Relaxed structures: HfOs

In HfOs, every Hf atom was replaced by Si, Ti or Zr. Each began in the structure of HfOs, and the atoms and the lattice relaxed within its symmetry.

HfOs (Pm-3m), relaxed in AM05 (VASP):
{"group": "Pm-3m", "cell": {"a": 3.215}, "sites": [["Hf", "1a", 0, 0, 0], ["Os", "1b", 0.5, 0.5, 0.5]]}

HfOs (Pm-3m), relaxed in r2SCAN (our DFT code):
{"group": "Pm-3m", "cell": {"a": 3.245}, "sites": [["Hf", "1a", 0, 0, 0], ["Os", "1b", 0.5, 0.5, 0.5]]}

HfOs (Pm-3m), relaxed in rev-vdW-DF2 (CP2K):
{"group": "Pm-3m", "cell": {"a": 3.241}, "sites": [["Hf", "1a", 0, 0, 0], ["Os", "1b", 0.5, 0.5, 0.5]]}

SiOs (Pm-3m), relaxed in AM05 (VASP):
{"group": "Pm-3m", "cell": {"a": 2.93}, "sites": [["Os", "1b", 0.5, 0.5, 0.5], ["Si", "1a", 0, 0, 0]]}

SiOs (Pm-3m), relaxed in rev-vdW-DF2 (CP2K):
{"group": "Pm-3m", "cell": {"a": 2.956}, "sites": [["Os", "1b", 0.5, 0.5, 0.5], ["Si", "1a", 0, 0, 0]]}

TiOs (Pm-3m), relaxed in AM05 (VASP):
{"group": "Pm-3m", "cell": {"a": 3.057}, "sites": [["Os", "1b", 0.5, 0.5, 0.5], ["Ti", "1a", 0, 0, 0]]}

TiOs (Pm-3m), relaxed in rev-vdW-DF2 (CP2K):
{"group": "Pm-3m", "cell": {"a": 3.082}, "sites": [["Os", "1b", 0.5, 0.5, 0.5], ["Ti", "1a", 0, 0, 0]]}

ZrOs (Pm-3m), relaxed in AM05 (VASP):
{"group": "Pm-3m", "cell": {"a": 3.243}, "sites": [["Os", "1b", 0.5, 0.5, 0.5], ["Zr", "1a", 0, 0, 0]]}

ZrOs (Pm-3m), relaxed in rev-vdW-DF2 (CP2K):
{"group": "Pm-3m", "cell": {"a": 3.276}, "sites": [["Os", "1b", 0.5, 0.5, 0.5], ["Zr", "1a", 0, 0, 0]]}

TiOs (Pm-3m), held on the lattice of HfOs, relaxed in AM05 (VASP):
{"group": "Pm-3m", "cell": {"a": 3.215}, "sites": [["Os", "1b", 0.5, 0.5, 0.5], ["Ti", "1a", 0, 0, 0]]}

TiOs (Pm-3m), held on the lattice of HfOs, relaxed in r2SCAN (our DFT code):
{"group": "Pm-3m", "cell": {"a": 3.245}, "sites": [["Os", "1b", 0.5, 0.5, 0.5], ["Ti", "1a", 0, 0, 0]]}

TiOs (Pm-3m), held on the lattice of HfOs, relaxed in rev-vdW-DF2 (CP2K):
{"group": "Pm-3m", "cell": {"a": 3.241}, "sites": [["Os", "1b", 0.5, 0.5, 0.5], ["Ti", "1a", 0, 0, 0]]}
